Trigonal Sc4PtAu2Zn from first principles

The starting structure is a calculated one from the Alexandria database (agm004790440).

How was it computed?
Structure relaxed by r2SCAN in our DFT code. Also run on that structure: the hybrid HSE06 (our DFT code). Relaxed separately: PBEsol (our DFT code) and the machine-learned potential PET-OMat-S.

Computing times, on virtual CPUs of a shared AMD EPYC server
Method | k-points | One run
r2SCAN (our DFT code) | 10×10×10 | 95 s on 2 CPUs
r2SCAN (VASP) | 10×10×10 | not given
PBEsol (our DFT code) | 10×10×10 | 69 s on 1 CPU
r2SCAN+SOC (our DFT code) | 10×10×10 | 1.9 min on 4 CPUs
HSE06 (our DFT code) | 10×10×10 | 76 s on 16 CPUs
PET-OMat-S | n/a | under 1 s on 1 CPU
One run is the wall time to compute the 8-atom cell from scratch, at fixed geometry with those k-points, plus any analysis of its bands, orbitals and charges, which differs between methods.

HSE06 tends to make a metal's bands too wide and its moments too large, so a GGA is often nearer to measurement. The density of states is a broadened average over interpolated bands, and can be 20% or more from the value at the Fermi level itself.

Where are the atoms?
The crystal is trigonal, R-3m (No. 166, hexagonal axes), with a = 4.728 Å, c = 23.280 Å. Its sites are Sc 6c (0, 0, 0.1204), 6c (0, 0, 0.3718); Zn 3b (0, 0, 1/2); Pt 3a (0, 0, 0); Au 6c (0, 0, 0.2404).

What does the calculation predict?
Property | r2SCAN | HSE06 | PBEsol | PET-OMat-S
Formation energy (eV/atom) | −0.893 | n/a | −0.829 | −0.825
Volume per atom (Å³) | 18.78 | n/a | 18.32 | 19.15
Bulk modulus (GPa) | n/a | n/a | 114 | 98
Density of states at E_F (states/eV per atom) | 0.59 | 0.46 | 0.69 | n/a
Shear modulus (GPa) | n/a | n/a | 41 | 31
Debye temperature from elasticity (K) | n/a | n/a | 265 | 233
Highest phonon at Γ (cm⁻¹) | n/a | n/a | 238 | 225

It has no band gap in r2SCAN. It has none in HSE06 either.

What is known of its stability?
At 0 K, PBEsol finds no imaginary vibration at the zone centre, though PET-OMat-S finds a vibration that is very soft or unstable.